Relaxed structures: TaS2

In TaS2, every S atom was replaced by O, Se or Te. Each began in the structure of TaS2, and the atoms and the lattice relaxed within its symmetry.

TaO2 (P63/mmc), relaxed in PBE+D3(BJ) (our DFT code):
{"group": "P6_3/mmc", "cell": {"a": 2.964, "c": 9.835}, "sites": [["O", "4f", "1/3", "2/3", 0.13], ["Ta", "2b", 0, 0, 0.25]]}

TaTe2 (P63/mmc), relaxed in r2SCAN+rVV10 (our DFT code):
{"group": "P6_3/mmc", "cell": {"a": 3.691, "c": 13.779}, "sites": [["Ta", "2b", 0, 0, 0.25], ["Te", "4f", "1/3", "2/3", 0.1189]]}

TaTe2 (P63/mmc), relaxed in LDA (SIESTA):
{"group": "P6_3/mmc", "cell": {"a": 3.637, "c": 13.185}, "sites": [["Ta", "2b", 0, 0, 0.25], ["Te", "4f", "1/3", "2/3", 0.1123]]}
